Relaxed structures: BaCaBiBr

One point defect at a time was put into BaCaBiBr: Ca-on-Bi antisite; Br-on-Bi antisite. The perfect cell has 32 atoms. Its lattice was held, and the atoms relaxed.

BaCaBiBr (R-3m), relaxed in r2SCAN+D3(BJ)-ATM:
{"group": "R-3m", "cell": {"a": 5.278, "c": 39.019}, "sites": [["Ba", "6c", 0, 0, 0.1082], ["Bi", "6c", 0, 0, 0.3872], ["Br", "6c", 0, 0, 0.1954], ["Ca", "6c", 0, 0, 0.3036]]}

A neutral Ca-on-Bi antisite in BaCaBiBr (R-3m), 32-atom cell, spin-polarized, relaxed in r2SCAN:
{"group": "R3m", "cell": {"a": 10.607, "c": 39.275}, "sites": [["Ba", "3a", 0, 0, 0.3982], ["Ba", "3a", 0, 0, 0.6017], ["Ba", "9b", 0.1668, 0.3336, 0.7255], ["Ba", "9b", 0.196, 0.3919, 0.9386], ["Bi", "3a", 0, 0, 0.1121], ["Bi", "9b", 0.1695, 0.3391, 0.4468], ["Bi", "9b", 0.1704, 0.3409, 0.2186], ["Br", "3a", 0, 0, 0.3184], ["Br", "3a", 0, 0, 0.6867], ["Br", "9b", 0.0062, 0.5031, 0.6953], ["Br", "9b", 0.1919, 0.3838, 0.6254], ["Ca", "3a", 0, 0, 0.1946], ["Ca", "3a", 0, 0, 0.8059], ["Ca", "3a", 0, 0, 0.9237], ["Ca", "9b", 0.1672, 0.3345, 0.1375], ["Ca", "9b", 0.1767, 0.3534, 0.5318]]}

A neutral Ca-on-Bi antisite in BaCaBiBr (R-3m), 32-atom cell, spin-polarized, relaxed in PBEsol:
{"group": "R3m", "cell": {"a": 10.5, "c": 38.409}, "sites": [["Ba", "3a", 0, 0, 0.1022], ["Ba", "3a", 0, 0, 0.8975], ["Ba", "9b", 0.0532, 0.5266, 0.8936], ["Ba", "9b", 0.1672, 0.3343, 0.4419], ["Bi", "3a", 0, 0, 0.3895], ["Bi", "9b", 0.0046, 0.5023, 0.6135], ["Bi", "9b", 0.007, 0.5035, 0.3874], ["Br", "3a", 0, 0, 0.1832], ["Br", "3a", 0, 0, 0.8128], ["Br", "9b", 0.0498, 0.5249, 0.2073], ["Br", "9b", 0.1684, 0.3367, 0.1379], ["Ca", "3a", 0, 0, 0.3062], ["Ca", "3a", 0, 0, 0.5773], ["Ca", "3a", 0, 0, 0.6915], ["Ca", "9b", 0.0007, 0.5003, 0.6965], ["Ca", "9b", 0.0145, 0.5072, 0.3019]]}

A neutral Ca-on-Bi antisite in BaCaBiBr (R-3m), 32-atom cell, spin-polarized, relaxed in r2SCAN+D3(BJ)-ATM:
{"group": "R3m", "cell": {"a": 10.556, "c": 39.019}, "sites": [["Ba", "3a", 0, 0, 0.1018], ["Ba", "3a", 0, 0, 0.8983], ["Ba", "9b", 0.0001, 0.5, 0.8917], ["Ba", "9b", 0.1957, 0.3914, 0.4386], ["Bi", "3a", 0, 0, 0.6117], ["Bi", "9b", 0.1697, 0.3393, 0.9466], ["Bi", "9b", 0.1705, 0.341, 0.7185], ["Br", "3a", 0, 0, 0.1867], ["Br", "3a", 0, 0, 0.8184], ["Br", "9b", 0.0053, 0.5027, 0.1952], ["Br", "9b", 0.191, 0.3819, 0.1264], ["Ca", "3a", 0, 0, 0.3057], ["Ca", "3a", 0, 0, 0.4247], ["Ca", "3a", 0, 0, 0.6944], ["Ca", "9b", 0.1672, 0.3343, 0.6373], ["Ca", "9b", 0.1774, 0.3548, 0.0318]]}

A neutral Br-on-Bi antisite in BaCaBiBr (R-3m), 32-atom cell, spin-polarized, relaxed in r2SCAN:
{"group": "R3m", "cell": {"a": 10.607, "c": 39.275}, "sites": [["Ba", "3a", 0, 0, 0.3945], ["Ba", "3a", 0, 0, 0.6079], ["Ba", "9b", 0.1678, 0.3355, 0.7252], ["Ba", "9b", 0.1744, 0.3488, 0.9417], ["Bi", "3a", 0, 0, 0.1116], ["Bi", "9b", 0.1667, 0.3334, 0.4465], ["Bi", "9b", 0.1676, 0.3353, 0.2214], ["Br", "3a", 0, 0, 0.3075], ["Br", "3a", 0, 0, 0.6937], ["Br", "3a", 0, 0, 0.8902], ["Br", "9b", 0.1677, 0.3354, 0.0282], ["Br", "9b", 0.1726, 0.3453, 0.6356], ["Ca", "3a", 0, 0, 0.1949], ["Ca", "3a", 0, 0, 0.8025], ["Ca", "9b", 0.0036, 0.5018, 0.8044], ["Ca", "9b", 0.1688, 0.3376, 0.5294]]}

A neutral Br-on-Bi antisite in BaCaBiBr (R-3m), 32-atom cell, spin-polarized, relaxed in PBEsol:
{"group": "R3m", "cell": {"a": 10.5, "c": 38.409}, "sites": [["Ba", "3a", 0, 0, 0.1049], ["Ba", "3a", 0, 0, 0.8916], ["Ba", "9b", 0.0024, 0.5012, 0.1087], ["Ba", "9b", 0.019, 0.5095, 0.8906], ["Bi", "3a", 0, 0, 0.389], ["Bi", "9b", 0.0018, 0.5009, 0.3871], ["Bi", "9b", 0.167, 0.334, 0.9444], ["Br", "3a", 0, 0, 0.1907], ["Br", "3a", 0, 0, 0.6173], ["Br", "3a", 0, 0, 0.8059], ["Br", "9b", 0.0025, 0.5013, 0.8042], ["Br", "9b", 0.0132, 0.5066, 0.1979], ["Ca", "3a", 0, 0, 0.3049], ["Ca", "3a", 0, 0, 0.699], ["Ca", "9b", 0.168, 0.3361, 0.0294], ["Ca", "9b", 0.1685, 0.337, 0.6366]]}

A neutral Br-on-Bi antisite in BaCaBiBr (R-3m), 32-atom cell, spin-polarized, relaxed in r2SCAN+D3(BJ)-ATM:
{"group": "R3m", "cell": {"a": 10.556, "c": 39.019}, "sites": [["Ba", "3a", 0, 0, 0.1079], ["Ba", "3a", 0, 0, 0.8946], ["Ba", "9b", 0.1676, 0.3352, 0.2252], ["Ba", "9b", 0.1744, 0.3488, 0.4416], ["Bi", "3a", 0, 0, 0.6113], ["Bi", "9b", 0.1669, 0.3337, 0.9464], ["Bi", "9b", 0.1678, 0.3355, 0.7215], ["Br", "3a", 0, 0, 0.1936], ["Br", "3a", 0, 0, 0.3901], ["Br", "3a", 0, 0, 0.8076], ["Br", "9b", 0.1678, 0.3356, 0.5281], ["Br", "9b", 0.1728, 0.3456, 0.1356], ["Ca", "3a", 0, 0, 0.3031], ["Ca", "3a", 0, 0, 0.6948], ["Ca", "9b", 0.0037, 0.5019, 0.3044], ["Ca", "9b", 0.169, 0.338, 0.0294]]}
